Relaxed structures: Nb4N5

Biaxial strain was applied to Nb4N5 in the (001) plane. Positive strain is tensile. The atoms and the rest of the lattice relaxed, so that the only stress is the imposed one.

Nb4N5 (I4/m), -1.6% biaxial strain in the (001) plane, relaxed in r2SCAN:
{"group": "I4/m", "cell": {"a": 6.773, "c": 4.308}, "sites": [["N", "2a", 0, 0, 0], ["N", "8h", 0.0917, 0.3049, 0.5], ["Nb", "8h", 0.1052, 0.2853, 0]]}

Nb4N5 (I4/m), -1.6% biaxial strain in the (001) plane, relaxed in PBEsol:
{"group": "I4/m", "cell": {"a": 6.72, "c": 4.287}, "sites": [["N", "2a", 0, 0, 0], ["N", "8h", 0.0917, 0.3021, 0.5], ["Nb", "8h", 0.1046, 0.2868, 0]]}

Nb4N5 (I4/m), -1.6% biaxial strain in the (001) plane, relaxed in HSE06:
{"group": "I4/m", "cell": {"a": 6.725, "c": 4.286}, "sites": [["N", "2a", 0, 0, 0], ["N", "8h", 0.091, 0.3046, 0.5], ["Nb", "8h", 0.1054, 0.2854, 0]]}

Nb4N5 (I4/m), -1.6% biaxial strain in the (001) plane, relaxed in HSEsol:
{"group": "I4/m", "cell": {"a": 6.687, "c": 4.265}, "sites": [["N", "2a", 0, 0, 0], ["N", "8h", 0.091, 0.304, 0.5], ["Nb", "8h", 0.1052, 0.2857, 0]]}

Nb4N5 (I4/m), -0.8% biaxial strain in the (001) plane, relaxed in r2SCAN:
{"group": "I4/m", "cell": {"a": 6.828, "c": 4.293}, "sites": [["N", "2a", 0, 0, 0], ["N", "8h", 0.0923, 0.3065, 0.5], ["Nb", "8h", 0.1051, 0.2843, 0]]}

Nb4N5 (I4/m), -0.8% biaxial strain in the (001) plane, relaxed in PBEsol:
{"group": "I4/m", "cell": {"a": 6.775, "c": 4.273}, "sites": [["N", "2a", 0, 0, 0], ["N", "8h", 0.0921, 0.3039, 0.5], ["Nb", "8h", 0.1045, 0.2858, 0]]}

Nb4N5 (I4/m), -0.8% biaxial strain in the (001) plane, relaxed in HSE06:
{"group": "I4/m", "cell": {"a": 6.779, "c": 4.271}, "sites": [["N", "2a", 0, 0, 0], ["N", "8h", 0.0916, 0.3063, 0.5], ["Nb", "8h", 0.1053, 0.2844, 0]]}

Nb4N5 (I4/m), -0.8% biaxial strain in the (001) plane, relaxed in HSEsol:
{"group": "I4/m", "cell": {"a": 6.742, "c": 4.251}, "sites": [["N", "2a", 0, 0, 0], ["N", "8h", 0.0915, 0.3057, 0.5], ["Nb", "8h", 0.1052, 0.2848, 0]]}

Nb4N5 (I4/m), +0.8% biaxial strain in the (001) plane, relaxed in r2SCAN:
{"group": "I4/m", "cell": {"a": 6.938, "c": 4.262}, "sites": [["N", "2a", 0, 0, 0], ["N", "8h", 0.0937, 0.3097, 0.5], ["Nb", "8h", 0.1047, 0.2823, 0]]}

Nb4N5 (I4/m), +0.8% biaxial strain in the (001) plane, relaxed in PBEsol:
{"group": "I4/m", "cell": {"a": 6.884, "c": 4.246}, "sites": [["N", "2a", 0, 0, 0], ["N", "8h", 0.0933, 0.3073, 0.5], ["Nb", "8h", 0.1043, 0.2839, 0]]}

Nb4N5 (I4/m), +0.8% biaxial strain in the (001) plane, relaxed in HSE06:
{"group": "I4/m", "cell": {"a": 6.889, "c": 4.241}, "sites": [["N", "2a", 0, 0, 0], ["N", "8h", 0.0929, 0.3094, 0.5], ["Nb", "8h", 0.105, 0.2824, 0]]}

Nb4N5 (I4/m), +0.8% biaxial strain in the (001) plane, relaxed in HSEsol:
{"group": "I4/m", "cell": {"a": 6.851, "c": 4.222}, "sites": [["N", "2a", 0, 0, 0], ["N", "8h", 0.0927, 0.3089, 0.5], ["Nb", "8h", 0.1049, 0.2828, 0]]}

Nb4N5 (I4/m), +1.6% biaxial strain in the (001) plane, relaxed in r2SCAN:
{"group": "I4/m", "cell": {"a": 6.993, "c": 4.245}, "sites": [["N", "2a", 0, 0, 0], ["N", "8h", 0.0945, 0.3113, 0.5], ["Nb", "8h", 0.1045, 0.2811, 0]]}

Nb4N5 (I4/m), +1.6% biaxial strain in the (001) plane, relaxed in PBEsol:
{"group": "I4/m", "cell": {"a": 6.939, "c": 4.232}, "sites": [["N", "2a", 0, 0, 0], ["N", "8h", 0.0939, 0.3089, 0.5], ["Nb", "8h", 0.1042, 0.2828, 0]]}

Nb4N5 (I4/m), +1.6% biaxial strain in the (001) plane, relaxed in HSE06:
{"group": "I4/m", "cell": {"a": 6.943, "c": 4.225}, "sites": [["N", "2a", 0, 0, 0], ["N", "8h", 0.0937, 0.311, 0.5], ["Nb", "8h", 0.1048, 0.2812, 0]]}

Nb4N5 (I4/m), +1.6% biaxial strain in the (001) plane, relaxed in HSEsol:
{"group": "I4/m", "cell": {"a": 6.905, "c": 4.207}, "sites": [["N", "2a", 0, 0, 0], ["N", "8h", 0.0935, 0.3105, 0.5], ["Nb", "8h", 0.1048, 0.2817, 0]]}

Nb4N5 (I4/m), +1.6% biaxial strain in the (001) plane, other dimensions held, relaxed in r2SCAN:
{"group": "I4/m", "cell": {"a": 6.993, "c": 4.278}, "sites": [["N", "2a", 0, 0, 0], ["N", "8h", 0.0944, 0.3111, 0.5], ["Nb", "8h", 0.1046, 0.2815, 0]]}

Nb4N5 (I4/m), +1.6% biaxial strain in the (001) plane, other dimensions held, relaxed in PBEsol:
{"group": "I4/m", "cell": {"a": 6.939, "c": 4.26}, "sites": [["N", "2a", 0, 0, 0], ["N", "8h", 0.0939, 0.3088, 0.5], ["Nb", "8h", 0.1043, 0.2831, 0]]}

Nb4N5 (I4/m), +1.6% biaxial strain in the (001) plane, other dimensions held, relaxed in HSE06:
{"group": "I4/m", "cell": {"a": 6.943, "c": 4.256}, "sites": [["N", "2a", 0, 0, 0], ["N", "8h", 0.0936, 0.3109, 0.5], ["Nb", "8h", 0.1049, 0.2816, 0]]}

Nb4N5 (I4/m), +1.6% biaxial strain in the (001) plane, other dimensions held, relaxed in HSEsol:
{"group": "I4/m", "cell": {"a": 6.905, "c": 4.237}, "sites": [["N", "2a", 0, 0, 0], ["N", "8h", 0.0934, 0.3104, 0.5], ["Nb", "8h", 0.1049, 0.2821, 0]]}
